Relaxed structures: LiInO2

In LiInO2, every In atom was replaced by Al, Ga or Y. Each began in the structure of LiInO2, and the atoms and the lattice relaxed within its symmetry.

LiInO2 (I41/amd), relaxed in TPSS (VASP):
{"group": "I4_1/amd", "origin": 2, "cell": {"a": 4.369, "c": 9.213}, "sites": [["In", "4b", 0, 0.25, 0.375], ["Li", "4a", 0, 0.25, 0.875], ["O", "8e", 0, 0.25, 0.1369]]}

LiAlO2 (I41/amd), relaxed in PBEsol (VASP):
{"group": "I4_1/amd", "origin": 2, "cell": {"a": 3.877, "c": 8.32}, "sites": [["Al", "4b", 0, 0.25, 0.375], ["Li", "4a", 0, 0.25, 0.875], ["O", "8e", 0, 0.25, 0.1485]]}

LiAlO2 (I41/amd), relaxed in TPSS (VASP):
{"group": "I4_1/amd", "origin": 2, "cell": {"a": 3.894, "c": 8.301}, "sites": [["Al", "4b", 0, 0.25, 0.375], ["Li", "4a", 0, 0.25, 0.875], ["O", "8e", 0, 0.25, 0.148]]}

LiGaO2 (I41/amd), relaxed in PBEsol (VASP):
{"group": "I4_1/amd", "origin": 2, "cell": {"a": 4.047, "c": 8.522}, "sites": [["Ga", "4b", 0, 0.25, 0.375], ["Li", "4a", 0, 0.25, 0.875], ["O", "8e", 0, 0.25, 0.1462]]}

LiGaO2 (I41/amd), relaxed in TPSS (VASP):
{"group": "I4_1/amd", "origin": 2, "cell": {"a": 4.068, "c": 8.51}, "sites": [["Ga", "4b", 0, 0.25, 0.375], ["Li", "4a", 0, 0.25, 0.875], ["O", "8e", 0, 0.25, 0.1451]]}

LiYO2 (I41/amd), unstable to distortion according to a learned potential, relaxed in TPSS (VASP):
{"group": "I4_1/amd", "origin": 2, "cell": {"a": 4.441, "c": 10.336}, "sites": [["Li", "4a", 0, 0.25, 0.875], ["O", "8e", 0, 0.25, 0.1516], ["Y", "4b", 0, 0.25, 0.375]]}

LiYO2 (I41/amd), held on the lattice of LiInO2, relaxed in PBEsol (VASP):
{"group": "I4_1/amd", "origin": 2, "cell": {"a": 4.339, "c": 9.269}, "sites": [["Li", "4a", 0, 0.25, 0.875], ["O", "8e", 0, 0.25, 0.1342], ["Y", "4b", 0, 0.25, 0.375]]}

LiYO2 (I41/amd), held on the lattice of LiInO2, relaxed in TPSS (VASP):
{"group": "I4_1/amd", "origin": 2, "cell": {"a": 4.369, "c": 9.213}, "sites": [["Li", "4a", 0, 0.25, 0.875], ["O", "8e", 0, 0.25, 0.1311], ["Y", "4b", 0, 0.25, 0.375]]}
